Ta3Co4Rh (Cmmm)

Ta3Co4Rh was modelled from Ta3Rh5 (Cmmm) by replacing 80% of the Rh by Co in an ordered pattern.

Structure relaxed by r2SCAN in a DFT program. Relaxed separately: the hybrid HSE06, PBEsol and the machine-learned potential SevenNet-0.

Computing times, on virtual CPUs of a shared AMD EPYC server
Method | k-points | One run
r2SCAN | 7×7×9 | 67 s on 1 CPU
PBEsol | 7×7×9 | 41 s on 1 CPU
r2SCAN+rVV10 | 7×7×9 | 39 s on 1 CPU
HSE06 | 6×6×7 | 54 s on 4 CPUs
SevenNet-0 | n/a | under 1 s on 1 CPU
One run is the wall time to compute the 8-atom cell from scratch, at fixed geometry with those k-points, plus any analysis of its bands, orbitals and charges, which differs between methods.

A machine-learned potential finds that this structure, once disturbed, distorts and gains at least 33 meV per atom. The properties listed below are for a state with no moment on Co. HSE06 tends to make a metal's bands too wide and its moments too large, so a GGA is often nearer to measurement. The density of states is a broadened average over interpolated bands, and can be 20% or more from the value at the Fermi level itself.

The crystal is orthorhombic (Cmmm). Its primitive cell in extended XYZ format, in Å:
8
Lattice="-5.1878 0.365 0 0.6688 -5.1574 0 0 0 4.0255" pbc="T T T"
Rh -2.26 -2.396 0
Co 0.334 -2.579 0
Co -2.594 0.182 0
Co -0.954 -1.011 2.013
Co -3.565 -3.781 2.013
Ta 0 0 0
Ta -3.517 -1.211 2.013
Ta -1.003 -3.582 2.013

At 0 K, r2SCAN finds no imaginary vibration at the zone centre, though SevenNet-0 finds it unstable, with imaginary vibration in a supercell of 64 atoms (down to 82i cm⁻¹).

Formation energy (eV/atom): r2SCAN gives −0.125, HSE06 gives 0.040, PBEsol gives −0.257, SevenNet-0 gives −0.248
Volume per atom (Å³): r2SCAN gives 13.34, HSE06 gives 13.25, PBEsol gives 13.19, SevenNet-0 gives 13.60
Bulk modulus (GPa): PBEsol gives 259, SevenNet-0 gives 205
Density of states within 0.4 eV of E_F (states/eV per atom): r2SCAN gives 0.91, HSE06 gives 0.45, PBEsol gives 0.97
Shear modulus (GPa): PBEsol gives 60, SevenNet-0 gives 30
Debye temperature from elasticity (K): PBEsol gives 297, SevenNet-0 gives 211

It has no band gap in r2SCAN, and the states at the Fermi level are mainly Co d and Ta d. It has none in HSE06 either.